Relaxed structures: Rb2Zn3O4

One point defect at a time was put into Rb2Zn3O4: Zn vacancy (site 1 of 2); Zn vacancy (site 2 of 2). The perfect cell has 36 atoms. Its lattice was held, and the atoms relaxed.

Rb2Zn3O4 (C2/c), relaxed in r2SCAN+D3(BJ):
{"group": "C2/c", "cell": {"a": 15.114, "b": 6.453, "c": 5.707, "beta": 101.19}, "sites": [["O", "8f", 0.0637, 0.3395, 0.5403], ["O", "8f", 0.2405, 0.3788, 0.2876], ["Rb", "8f", 0.1149, 0.131, 0.0003], ["Zn", "4e", 0, 0.4838, 0.25], ["Zn", "8f", 0.1945, 0.3856, 0.5886]]}

A neutral Zn vacancy (site 1 of 2) in Rb2Zn3O4 (C2/c), 36-atom cell, spin-polarized, relaxed in r2SCAN:
35
Lattice="-7.6089 -3.2441 -0.0104 1.1374 6.4882 -5.6293 1.1374 -6.4882 -5.6293" pbc="T T T"
O -1.558 -2.546 -10.133
O 0.743 2.21 -8.717
Rb 0.11 -0.948 -8.492
Rb -4.214 -2.372 -8.313
Zn -3.094 -5.694 -7.888
Zn -3.003 0.745 -7.934
O -4.962 -5.426 -7.85
O -2.242 -3.97 -7.27
O -2.274 2.527 -7.348
Zn 1.428 3.167 -7.075
Zn -6.194 -6.629 -6.999
O -2.417 -0.693 -6.764
Zn -1.727 4.031 -6.238
O 0.157 4.328 -6.228
Zn -1.713 -2.482 -6.125
O 0.186 -2.267 -5.806
O -5.346 -1.23 -5.806
Rb -0.572 -5.651 -5.719
Rb -0.506 1.163 -5.609
Rb -4.834 2.371 -5.621
Rb -4.812 -4.136 -5.45
O -5.511 -7.57 -5.333
Zn -3.606 -0.715 -5.182
Zn -3.603 -7.276 -5.077
O -2.787 -2.465 -4.48
Zn -6.747 -6.454 -4.223
O -3.074 -5.767 -3.969
O -3.243 0.758 -3.963
Zn -2.3 -3.987 -3.351
Zn -2.294 2.484 -3.291
Rb -1.104 -0.847 -3.002
Rb -5.402 -2.115 -2.913
O -0.564 1.961 -2.656
O -6.05 -5.5 -2.64
O -3.738 -0.752 -1.154

A neutral Zn vacancy (site 1 of 2) in Rb2Zn3O4 (C2/c), 36-atom cell, spin-polarized, relaxed in PBEsol:
35
Lattice="-7.57 -3.2339 0.0122 1.1483 6.4678 -5.6245 1.1483 -6.4678 -5.6245" pbc="T T T"
O -1.494 -2.539 -10.119
O 0.775 2.19 -8.709
Rb 0.117 -0.94 -8.458
Rb -4.167 -2.351 -8.275
Zn -3.082 -5.667 -7.875
Zn -2.96 0.742 -7.908
O -4.942 -5.385 -7.815
O -2.217 -3.95 -7.26
O -2.234 2.527 -7.332
Zn 1.426 -3.393 -6.992
Zn -6.127 -0.08 -7.042
O -2.366 -0.677 -6.728
Zn -1.677 4.035 -6.224
O 0.195 4.355 -6.24
Zn -1.685 -2.478 -6.105
O 0.211 -2.267 -5.803
O -5.311 -1.278 -5.794
Rb -0.567 -5.631 -5.719
Rb -0.493 1.184 -5.582
Rb -4.77 2.384 -5.616
Rb -4.763 -4.132 -5.434
O -5.473 -7.562 -5.3
Zn -3.591 -0.717 -5.176
Zn -3.571 -7.257 -5.06
O -2.756 -2.463 -4.465
Zn -6.699 -6.437 -4.194
O -3.047 -5.755 -3.945
O -3.247 0.755 -3.949
Zn -2.27 -3.974 -3.333
Zn -2.264 2.467 -3.27
Rb -1.102 -0.842 -3
Rb -5.347 -2.104 -2.912
O -0.539 1.912 -2.655
O -6.011 -5.484 -2.611
O -3.737 -0.743 -1.143

A neutral Zn vacancy (site 1 of 2) in Rb2Zn3O4 (C2/c), 36-atom cell, spin-polarized, relaxed in r2SCAN+D3(BJ):
35
Lattice="-7.557 -3.2267 -0.0201 1.1224 6.4535 -5.5955 1.1224 -6.4535 -5.5955" pbc="T T T"
O -1.571 -2.521 -10.063
O 0.733 2.187 -8.657
Rb 0.106 -0.927 -8.451
Rb -4.201 -2.372 -8.279
Zn -3.083 -5.669 -7.858
Zn -3 0.741 -7.893
O -4.943 -5.378 -7.84
O -2.267 2.505 -7.291
O -2.234 -3.959 -7.221
Zn -6.158 -6.585 -6.978
Zn 1.407 3.152 -7.021
O -2.414 -0.699 -6.743
Zn -1.716 4.005 -6.192
O 0.158 4.321 -6.162
Zn -1.707 -2.47 -6.092
O 0.184 -2.23 -5.773
O -5.326 -1.239 -5.773
Rb -0.566 -5.63 -5.686
Rb -0.503 1.124 -5.578
Rb -4.822 2.365 -5.584
Rb -4.787 -4.106 -5.436
O -5.488 -7.536 -5.319
Zn -3.594 -0.712 -5.156
Zn -3.588 -7.233 -5.057
O -2.775 -2.446 -4.447
Zn -6.708 -6.413 -4.207
O -3.06 -5.727 -3.961
O -3.213 0.762 -3.96
Zn -2.287 -3.964 -3.331
Zn -2.274 2.474 -3.277
Rb -1.097 -0.84 -2.977
Rb -5.377 -2.136 -2.895
O -6.023 -5.447 -2.631
O -0.553 1.941 -2.649
O -3.712 -0.755 -1.167

A neutral Zn vacancy (site 2 of 2) in Rb2Zn3O4 (C2/c), 36-atom cell, spin-polarized, relaxed in r2SCAN:
35
Lattice="-7.6089 -3.2441 -0.0104 1.1374 6.4882 -5.6293 1.1374 -6.4882 -5.6293" pbc="T T T"
O -1.601 -2.437 -10.086
Zn -1.146 -3.853 -8.854
O 0.808 2.159 -8.696
Rb -4.168 -2.383 -8.504
Rb 0.039 -0.794 -8.461
O -4.952 -5.481 -8.246
Zn -3.059 0.71 -7.974
Zn -3.046 -5.717 -7.905
O -2.187 2.455 -7.278
O -2.235 -3.961 -7.219
O -2.407 -0.827 -7.072
Zn -6.162 -6.543 -7.015
Zn 1.398 3.056 -7.022
Zn -1.807 -2.351 -6.1
Zn -1.713 3.983 -6.14
O 0.204 4.3 -5.866
O 0.177 -2.221 -5.842
Rb -0.564 -5.578 -5.703
Rb -4.757 -3.996 -5.645
Rb -4.627 2.201 -5.622
Rb -0.795 0.804 -5.538
O -5.527 -7.476 -5.4
O -5.866 -1.192 -5.446
Zn -3.604 -7.235 -5.14
O -2.662 -2.643 -4.454
Zn 0.836 -3.133 -4.221
Zn 0.819 3.302 -4.239
O -3.172 -5.71 -4.021
O -3.041 0.958 -3.798
Zn -2.248 -4.088 -3.308
O -0.388 2.298 -2.979
Rb -5.145 -2.271 -2.94
Rb -1.252 -0.931 -2.853
O -6.121 -5.538 -2.56
O -3.682 -0.76 -1.173

A neutral Zn vacancy (site 2 of 2) in Rb2Zn3O4 (C2/c), 36-atom cell, spin-polarized, relaxed in PBEsol:
35
Lattice="-7.57 -3.2339 0.0122 1.1483 6.4678 -5.6245 1.1483 -6.4678 -5.6245" pbc="T T T"
O -1.568 -2.43 -10.071
Zn -1.128 -3.857 -8.837
O 0.841 2.133 -8.691
Rb -4.109 -2.375 -8.502
Rb 0.053 -0.794 -8.443
O -4.91 -5.461 -8.216
Zn -3.016 0.704 -7.966
Zn -3 -5.692 -7.907
O -2.15 2.448 -7.264
O -2.214 -3.933 -7.191
O -2.354 -0.827 -7.073
Zn -6.112 -6.518 -6.981
Zn 1.409 3.024 -7.005
Zn -1.787 -2.341 -6.083
Zn -1.679 3.97 -6.118
O 0.229 4.3 -5.862
O 0.201 -2.2 -5.828
Rb -0.568 -5.54 -5.685
Rb -4.694 -3.974 -5.641
Rb -4.562 2.158 -5.606
Rb -0.8 0.792 -5.51
O -5.494 -7.454 -5.367
O -5.846 -1.214 -5.406
Zn -3.575 -7.206 -5.131
O -2.626 -2.613 -4.423
Zn 0.843 -3.115 -4.209
Zn 0.819 3.287 -4.237
O -3.15 -5.677 -4.021
O -3.005 0.93 -3.799
Zn -2.218 -4.067 -3.293
O -0.378 2.293 -2.969
Rb -5.078 -2.249 -2.942
Rb -1.242 -0.92 -2.821
O -6.089 -5.53 -2.518
O -3.663 -0.753 -1.159

A neutral Zn vacancy (site 2 of 2) in Rb2Zn3O4 (C2/c), 36-atom cell, spin-polarized, relaxed in r2SCAN+D3(BJ):
35
Lattice="-7.557 -3.2267 -0.0201 1.1224 6.4535 -5.5955 1.1224 -6.4535 -5.5955" pbc="T T T"
O -1.597 -2.417 -10.015
Zn -1.142 -3.841 -8.805
O 0.798 2.136 -8.64
Rb -4.163 -2.389 -8.457
Rb 0.036 -0.782 -8.41
O -4.937 -5.436 -8.207
Zn -3.035 -5.693 -7.873
Zn -3.055 0.711 -7.93
O -2.225 -3.952 -7.171
O -2.182 2.436 -7.226
Zn -6.131 -6.514 -6.986
O -2.418 -0.828 -7.038
Zn 1.391 3.049 -6.979
Zn -1.812 -2.34 -6.064
Zn -1.701 3.961 -6.104
O 0.168 -2.197 -5.811
O 0.207 4.294 -5.826
Rb -0.56 -5.566 -5.665
Rb -4.743 -3.968 -5.617
Rb -4.618 2.223 -5.598
Rb -0.783 0.787 -5.517
O -5.503 -7.459 -5.378
O -5.812 -1.194 -5.427
Zn -3.588 -7.195 -5.114
O -2.661 -2.605 -4.415
Zn 0.823 -3.116 -4.198
Zn 0.822 3.28 -4.215
O -3.156 -5.67 -4.01
O -3.032 0.95 -3.809
Zn -2.235 -4.056 -3.29
O -0.376 2.251 -2.963
Rb -5.137 -2.281 -2.917
Rb -1.232 -0.905 -2.837
O -6.092 -5.475 -2.562
O -3.659 -0.764 -1.181
